Trigonal PbSnAs2 from first principles

The starting structure is that of AlP (F-43m), with P replaced by As and Al replaced by equal parts of Pb and Sn in one ordered arrangement.

We optimised the atoms and lattice with plane-wave PBE+D3(BJ) in GPAW, keeping the symmetry. We then ran r2SCAN+D3(BJ) (VASP) on the result.

Computing times, on virtual CPUs of a shared server
Method | k-points | One run
PBE+D3(BJ) (GPAW) | 10×10×10 | 2.9 min on 8 CPUs
r2SCAN+D3(BJ) (VASP) | 10×10×10 | not given
One run is the wall time to compute the 4-atom cell from scratch, at fixed geometry with those k-points, plus any analysis of its bands, orbitals and charges, which differs between methods.

A machine-learned potential finds that this structure, once disturbed, distorts and gains at least 25 meV per atom. Spin-orbit coupling is left out of the properties listed below, though the crystal holds Pb.

data_PbSnAs2
_symmetry_space_group_name_H-M 'R3m'
_symmetry_Int_Tables_number 160
_cell_length_a 4.167
_cell_length_b 4.167
_cell_length_c 26.804
_cell_angle_alpha 90
_cell_angle_beta 90
_cell_angle_gamma 120
loop_
_atom_site_label
_atom_site_fract_x
_atom_site_fract_y
_atom_site_fract_z
As1 0 0 0.3655
As2 0 0 0.8911
Sn1 0 0 0.9879
Pb1 0 0 0.5055

Sn has 4 As at 2.59 to 2.68 Å.

In PBE+D3(BJ) it is unstable against its elements.

Band gap (eV): PBE+D3(BJ) gives 0.14, r2SCAN+D3(BJ) gives 0.39
Formation energy (eV/atom): PBE+D3(BJ) gives 0.090
Volume per atom (Å³): PBE+D3(BJ) gives 33.59